Relaxed structures: La2AsSb

Films of La2AsSb with (110) faces were cut to different thicknesses. Each has the bulk's composition, and bare surfaces. Indices refer to the conventional cell of the ordered crystal (P4/mmm). On the cubic axes of the simpler crystal in which As and Sb aren't told apart, (110) is of the type {100}. The in-plane lattice was held at the bulk's, and all atoms relaxed.

La2AsSb (P4/mmm), relaxed in r2SCAN+D3(BJ)-ATM:
{"group": "P4/mmm", "cell": {"a": 4.5, "c": 6.369}, "sites": [["As", "1c", 0.5, 0.5, 0], ["La", "1a", 0, 0, 0], ["La", "1d", 0.5, 0.5, 0.5], ["Sb", "1b", 0, 0, 0.5]]}

The (110) surface of La2AsSb (P4/mmm), 9.4 Å film, relaxed in r2SCAN:
12
Lattice="6.3955 0 0 0 6.3915 0 0 0 19.2906" pbc="T T F"
Sb 3.198 3.196 6.325
La 3.198 0 6.474
As 0 0 6.576
La 0 3.196 6.646
La 0 0 9.645
Sb 3.198 0 9.645
As 0 3.196 9.645
La 3.198 3.196 9.645
La 0 3.196 12.644
As 0 0 12.715
La 3.198 0 12.816
Sb 3.198 3.196 12.966

The (110) surface of La2AsSb (P4/mmm), 9.4 Å film, relaxed in PBEsol:
12
Lattice="6.293 0 0 0 6.29 0 0 0 19.2906" pbc="T T F"
Sb 3.147 3.145 6.383
La 3.147 0 6.518
As 0 0 6.615
La 0 3.145 6.684
La 0 0 9.645
Sb 3.147 0 9.645
As 0 3.145 9.645
La 3.147 3.145 9.645
La 0 3.145 12.607
As 0 0 12.676
La 3.147 0 12.772
Sb 3.147 3.145 12.907

The (110) surface of La2AsSb (P4/mmm), 9.4 Å film, relaxed in r2SCAN+D3(BJ)-ATM:
12
Lattice="6.3686 0 0 0 6.3646 0 0 0 19.2906" pbc="T T F"
Sb 3.184 3.182 6.332
La 3.184 0 6.479
As 0 0 6.582
La 0 3.182 6.651
La 0 0 9.645
Sb 3.184 0 9.645
As 0 3.182 9.645
La 3.184 3.182 9.645
La 0 3.182 12.639
As 0 0 12.708
La 3.184 0 12.811
Sb 3.184 3.182 12.958

The (110) surface of La2AsSb (P4/mmm), 12.6 Å film, relaxed in r2SCAN:
16
Lattice="6.3955 0 0 0 6.3915 0 0 0 22.4359" pbc="T T F"
Sb 3.198 3.196 6.249
La 3.198 0 6.444
As 0 0 6.59
La 0 3.196 6.645
La 0 0 9.63
Sb 3.198 0 9.632
As 0 3.196 9.632
La 3.198 3.196 9.585
As 0 0 12.803
La 0 3.196 12.806
Sb 3.198 3.196 12.803
La 3.198 0 12.851
La 0 0 15.791
As 0 3.196 15.846
La 3.198 3.196 15.992
Sb 3.198 0 16.187

The (110) surface of La2AsSb (P4/mmm), 12.6 Å film, relaxed in PBEsol:
16
Lattice="6.293 0 0 0 6.29 0 0 0 22.4359" pbc="T T F"
Sb 3.147 3.145 6.326
La 3.147 0 6.509
As 0 0 6.649
La 0 3.145 6.71
La 3.147 3.145 9.613
La 0 0 9.664
Sb 3.147 0 9.657
As 0 3.145 9.661
As 0 0 12.775
La 3.147 0 12.823
La 0 3.145 12.772
Sb 3.147 3.145 12.779
La 0 0 15.726
As 0 3.145 15.786
La 3.147 3.145 15.926
Sb 3.147 0 16.11

The (110) surface of La2AsSb (P4/mmm), 12.6 Å film, relaxed in r2SCAN+D3(BJ)-ATM:
16
Lattice="6.3686 0 0 0 6.3646 0 0 0 22.4359" pbc="T T F"
Sb 3.184 3.182 6.261
La 3.184 0 6.455
As 0 0 6.603
La 0 3.182 6.656
La 0 0 9.639
Sb 3.184 0 9.639
As 0 3.182 9.64
La 3.184 3.182 9.591
As 0 0 12.796
La 3.184 0 12.845
La 0 3.182 12.796
Sb 3.184 3.182 12.797
La 0 0 15.78
As 0 3.182 15.832
La 3.184 3.182 15.981
Sb 3.184 0 16.175

The (110) surface of La2AsSb (P4/mmm), 15.7 Å film, relaxed in r2SCAN:
20
Lattice="6.3955 0 0 0 6.3915 0 0 0 25.5812" pbc="T T F"
Sb 3.198 3.196 6.23
La 3.198 0 6.41
As 0 0 6.572
La 0 3.196 6.635
La 0 0 9.629
Sb 3.198 0 9.577
As 0 3.196 9.636
La 3.198 3.196 9.56
As 0 0 12.791
La 3.198 0 12.791
La 0 3.196 12.791
Sb 3.198 3.196 12.791
As 0 3.196 15.945
La 0 0 15.953
Sb 3.198 0 16.004
La 3.198 3.196 16.021
La 0 3.196 18.946
As 0 0 19.01
La 3.198 0 19.172
Sb 3.198 3.196 19.351

The (110) surface of La2AsSb (P4/mmm), 15.7 Å film, relaxed in PBEsol:
20
Lattice="6.293 0 0 0 6.29 0 0 0 25.5812" pbc="T T F"
Sb 3.147 3.145 6.331
La 3.147 0 6.498
As 0 0 6.655
La 0 3.145 6.727
Sb 3.147 0 9.622
La 3.147 3.145 9.612
La 0 0 9.687
As 0 3.145 9.688
As 0 0 12.791
La 3.147 0 12.791
La 0 3.145 12.791
Sb 3.147 3.145 12.791
La 0 0 15.894
As 0 3.145 15.893
Sb 3.147 0 15.959
La 3.147 3.145 15.969
As 0 0 18.926
La 0 3.145 18.854
La 3.147 0 19.083
Sb 3.147 3.145 19.251

The (110) surface of La2AsSb (P4/mmm), 15.7 Å film, relaxed in r2SCAN+D3(BJ)-ATM:
20
Lattice="6.3686 0 0 0 6.3646 0 0 0 25.5812" pbc="T T F"
Sb 3.184 3.182 6.248
La 3.184 0 6.426
As 0 0 6.592
La 0 3.182 6.654
La 0 0 9.644
Sb 3.184 0 9.588
As 0 3.182 9.65
La 3.184 3.182 9.572
As 0 0 12.791
La 3.184 0 12.791
La 0 3.182 12.791
Sb 3.184 3.182 12.791
La 0 0 15.937
As 0 3.182 15.931
Sb 3.184 0 15.993
La 3.184 3.182 16.009
La 0 3.182 18.927
As 0 0 18.99
La 3.184 0 19.155
Sb 3.184 3.182 19.333

The (110) surface of La2AsSb (P4/mmm), 18.9 Å film, relaxed in r2SCAN:
24
Lattice="6.3955 0 0 0 6.3915 0 0 0 28.7265" pbc="T T F"
Sb 3.198 3.196 6.191
La 3.198 0 6.383
As 0 0 6.556
La 0 3.196 6.615
La 3.198 3.196 9.528
La 0 0 9.609
Sb 3.198 0 9.554
As 0 3.196 9.612
Sb 3.198 3.196 12.734
As 0 0 12.796
La 3.198 0 12.764
La 0 3.196 12.792
La 0 0 15.935
As 0 3.196 15.93
Sb 3.198 0 15.993
La 3.198 3.196 15.963
As 0 0 19.115
La 0 3.196 19.118
La 3.198 0 19.199
Sb 3.198 3.196 19.172
La 0 0 22.111
As 0 3.196 22.17
La 3.198 3.196 22.343
Sb 3.198 0 22.535

The (110) surface of La2AsSb (P4/mmm), 18.9 Å film, relaxed in PBEsol:
24
Lattice="6.293 0 0 0 6.29 0 0 0 28.7265" pbc="T T F"
Sb 3.147 3.145 6.319
La 3.147 0 6.496
As 0 0 6.662
La 0 3.145 6.736
Sb 3.147 0 9.623
La 3.147 3.145 9.605
La 0 0 9.695
As 0 3.145 9.69
As 0 0 12.817
La 3.147 0 12.787
La 0 3.145 12.816
Sb 3.147 3.145 12.756
La 0 0 15.91
As 0 3.145 15.909
La 3.147 3.145 15.939
Sb 3.147 0 15.97
As 0 0 19.036
La 0 3.145 19.032
La 3.147 0 19.121
Sb 3.147 3.145 19.104
La 0 0 21.991
As 0 3.145 22.064
La 3.147 3.145 22.231
Sb 3.147 0 22.408

The (110) surface of La2AsSb (P4/mmm), 18.9 Å film, relaxed in r2SCAN+D3(BJ)-ATM:
24
Lattice="6.3686 0 0 0 6.3646 0 0 0 28.7265" pbc="T T F"
Sb 3.184 3.182 6.218
La 3.184 0 6.407
As 0 0 6.584
La 0 3.182 6.641
La 3.184 3.182 9.546
La 0 0 9.632
Sb 3.184 0 9.573
As 0 3.182 9.633
Sb 3.184 3.182 12.739
As 0 0 12.802
La 3.184 0 12.77
La 0 3.182 12.798
La 0 0 15.929
As 0 3.182 15.924
Sb 3.184 0 15.987
La 3.184 3.182 15.956
As 0 0 19.094
La 0 3.182 19.094
La 3.184 0 19.18
Sb 3.184 3.182 19.154
La 0 0 22.085
As 0 3.182 22.143
La 3.184 3.182 22.319
Sb 3.184 0 22.508
